Relaxed structures: EuBi2O4Br

Biaxial strain was applied to EuBi2O4Br in the (001) plane. Positive strain is tensile. The atoms and the rest of the lattice relaxed, so that the only stress is the imposed one.

EuBi2O4Br (P4/mmm), spin-polarized, relaxed in PBE (VASP):
{"group": "P4/mmm", "cell": {"a": 3.949, "c": 9.409}, "sites": [["Bi", "2h", 0.5, 0.5, 0.27], ["Br", "1b", 0, 0, 0.5], ["Eu", "1a", 0, 0, 0], ["O", "4i", 0, 0.5, 0.1529]]}

EuBi2O4Br (P4/mmm), -2.4% biaxial strain in the (001) plane, spin-polarized, relaxed in PBE (VASP):
{"group": "P4/mmm", "cell": {"a": 3.855, "c": 9.584}, "sites": [["Bi", "2h", 0.5, 0.5, 0.2711], ["Br", "1b", 0, 0, 0.5], ["Eu", "1a", 0, 0, 0], ["O", "4i", 0, 0.5, 0.1523]]}

EuBi2O4Br (P4/mmm), -1.2% biaxial strain in the (001) plane, spin-polarized, relaxed in PBE (VASP):
{"group": "P4/mmm", "cell": {"a": 3.902, "c": 9.494}, "sites": [["Bi", "2h", 0.5, 0.5, 0.2706], ["Br", "1b", 0, 0, 0.5], ["Eu", "1a", 0, 0, 0], ["O", "4i", 0, 0.5, 0.1526]]}

EuBi2O4Br (P4/mmm), +1.2% biaxial strain in the (001) plane, spin-polarized, relaxed in PBE (VASP):
{"group": "P4/mmm", "cell": {"a": 3.997, "c": 9.331}, "sites": [["Bi", "2h", 0.5, 0.5, 0.2693], ["Br", "1b", 0, 0, 0.5], ["Eu", "1a", 0, 0, 0], ["O", "4i", 0, 0.5, 0.1531]]}

EuBi2O4Br (P4/mmm), +2.4% biaxial strain in the (001) plane, spin-polarized, relaxed in PBE (VASP):
{"group": "P4/mmm", "cell": {"a": 4.044, "c": 9.251}, "sites": [["Bi", "2h", 0.5, 0.5, 0.2685], ["Br", "1b", 0, 0, 0.5], ["Eu", "1a", 0, 0, 0], ["O", "4i", 0, 0.5, 0.1535]]}

EuBi2O4Br (P4/mmm), +2.4% biaxial strain in the (001) plane, other dimensions held, spin-polarized, relaxed in PBE (VASP):
{"group": "P4/mmm", "cell": {"a": 4.044, "c": 9.409}, "sites": [["Bi", "2h", 0.5, 0.5, 0.2653], ["Br", "1b", 0, 0, 0.5], ["Eu", "1a", 0, 0, 0], ["O", "4i", 0, 0.5, 0.1517]]}
